Relaxed structures: Al2O3

Films of Al2O3 with (010) faces were cut to different thicknesses. Each has the bulk's composition, and bare surfaces. The in-plane lattice was held at the bulk's, and all atoms relaxed.

Al2O3 (Pbcn), relaxed in PBEsol (GPAW):
{"group": "Pbcn", "cell": {"a": 7.05, "b": 4.83, "c": 4.966}, "sites": [["Al", "8d", 0.1099, 0.2479, 0.5313], ["O", "4c", 0, 0.0496, 0.25], ["O", "8d", 0.1538, 0.3925, 0.8977]]}

The (010) surface of Al2O3 (Pbcn), 4.8 Å film, relaxed in PBEsol (GPAW):
20
Lattice="4.9663 0 0 0 7.0503 0 0 0 17.3352" pbc="T T F"
O 3.725 3.525 6.607
O 4.417 1.03 6.857
O 3.033 6.021 6.857
Al 2.717 0.735 7.509
Al 4.928 2.664 7.506
Al 2.522 4.386 7.506
Al 4.732 6.315 7.509
O 1.832 2.419 7.954
O 0.651 4.631 7.954
O 1.242 0 8.312
O 3.725 0 9.023
O 4.315 2.419 9.382
O 3.135 4.631 9.382
Al 0.234 0.735 9.826
Al 2.445 2.664 9.829
Al 0.038 4.386 9.829
Al 2.249 6.315 9.826
O 1.933 1.03 10.478
O 0.55 6.021 10.478
O 1.242 3.525 10.728

The (010) surface of Al2O3 (Pbcn), 7.2 Å film, relaxed in PBEsol (GPAW):
30
Lattice="4.9663 0 0 0 7.0503 0 0 0 19.7416" pbc="T T F"
O 3.725 3.525 6.507
O 4.436 0.999 6.854
O 3.013 6.051 6.854
Al 4.942 2.66 7.405
Al 2.508 4.391 7.405
Al 2.701 0.713 7.544
Al 4.749 6.337 7.544
O 1.875 2.413 7.944
O 0.608 4.637 7.944
O 1.242 0 8.459
O 3.725 0 9.063
O 4.416 2.434 9.194
O 3.034 4.617 9.194
Al 2.632 2.743 9.803
Al 4.817 4.307 9.803
Al 0.149 0.782 9.938
Al 2.334 6.269 9.938
O 1.933 1.092 10.547
O 0.55 5.959 10.547
O 1.242 3.525 10.679
O 3.725 3.525 11.282
O 4.358 1.112 11.798
O 3.091 5.938 11.798
Al 0.217 2.812 12.198
Al 2.266 4.239 12.198
Al 2.459 0.865 12.337
Al 0.024 6.185 12.337
O 1.953 2.526 12.887
O 0.53 4.524 12.887
O 1.242 0 13.235

The (010) surface of Al2O3 (Pbcn), 9.6 Å film, relaxed in PBEsol (GPAW):
40
Lattice="4.9663 0 0 0 7.0503 0 0 0 22.1481" pbc="T T F"
O 3.725 3.525 6.488
O 4.445 1.004 6.847
O 3.005 6.046 6.847
Al 4.941 2.673 7.398
Al 2.509 4.377 7.398
Al 2.71 0.722 7.536
Al 4.74 6.329 7.536
O 1.872 2.415 7.944
O 0.611 4.636 7.944
O 1.242 0 8.453
O 3.725 0 9.029
O 4.423 2.464 9.195
O 3.027 4.586 9.195
Al 2.616 2.767 9.837
Al 4.834 4.283 9.837
Al 0.172 0.805 9.881
Al 2.311 6.246 9.881
O 1.969 1.109 10.543
O 0.515 5.942 10.543
O 1.242 3.525 10.8
O 3.725 3.525 11.348
O 4.452 1.109 11.605
O 2.998 5.942 11.605
Al 2.655 0.805 12.267
Al 0.132 2.767 12.311
Al 2.351 4.283 12.311
Al 4.795 6.246 12.267
O 1.94 2.464 12.953
O 0.544 4.586 12.953
O 1.242 0 13.119
O 3.725 0 13.695
O 4.355 2.415 14.205
O 3.094 4.636 14.205
Al 0.226 0.722 14.612
Al 2.257 6.329 14.612
Al 2.458 2.673 14.75
Al 0.026 4.377 14.75
O 1.962 1.004 15.301
O 0.522 6.046 15.301
O 1.242 3.525 15.66
